C4H7I2NO2 (Cc)

This crystal was built from C4H7I2NS2 (Cc) by replacing S by O.

We optimised the atoms and lattice with plane-wave PBEsol in our DFT code, keeping the symmetry. We then ran the hybrid HSE06 (VASP) on the result.

Computing times, on virtual CPUs of a shared AMD EPYC server
Method | k-points | One run
PBEsol (our DFT code) | 4×4×2 | 1.8 min on 1 CPU
DD-r2SCANH+SOC (our DFT code) | 2×2×1 | 5 min on 4 CPUs
HSE06 (VASP) | 2×2×1 | not given
One run is the wall time to compute the 32-atom cell from scratch, at fixed geometry with those k-points, plus any analysis of its bands, orbitals and charges, which differs between methods. One run of DD-r2SCANH+SOC (our DFT code) leaves out the run for its permittivity.

An atom moved by 0.9 Å as the cell relaxed, so its bonds may not be those that it was built with. The cell's proportions changed by 27% as it relaxed. Spin-orbit coupling is left out of the properties listed below, though the crystal holds I. The formation energy's elemental references include diamond-cubic C and the I2 molecule.

data_C4H7I2NO2
_symmetry_space_group_name_H-M 'Cc'
_symmetry_Int_Tables_number 9
_cell_length_a 14.682
_cell_length_b 6.074
_cell_length_c 12.481
_cell_angle_alpha 90
_cell_angle_beta 118.94
_cell_angle_gamma 90
loop_
_atom_site_label
_atom_site_fract_x
_atom_site_fract_y
_atom_site_fract_z
H1 0.4809 0.3214 0.3497
H2 0.3726 0.1655 0.3388
H3 0.3708 0.6123 0.2281
H4 0.2618 0.4358 0.1911
H5 0.4767 0.1549 0.5965
H6 0.0782 0.1838 0.0935
H7 0.0045 0.0732 0.1608
C1 0.3644 0.5876 0.4584
C2 0.4077 0.3316 0.3541
C3 0.3333 0.5048 0.2663
C4 0.0004 0.1771 0.0866
N1 0.4269 0.4178 0.4714
O1 0.36 0.3118 0.0428
O2 0.3044 0.6409 0.3405
I1 0.2347 0.0084 0.9873
I2 0.0996 0.3407 0.4344

Property | PBEsol | HSE06
Band gap (eV) | 2.15 | 3.28
Formation energy (eV/atom) | −0.402 | n/a
Volume per atom (Å³) | 15.22 | n/a
Harmonic-mean hole mass (m_e) | 3.43 | n/a

In PBEsol the gap is direct; the valence edge is mainly I p; the conduction edge is mainly I p. The hybrid DD-r2SCANH+SOC in our DFT code disagrees on the band gap, giving 4.73 eV. r2SCAN in our DFT code has no result, as its relaxation didn't settle in 14 steps. The hybrid HSE06 in our DFT code has no result, as its relaxation didn't settle in 14 steps.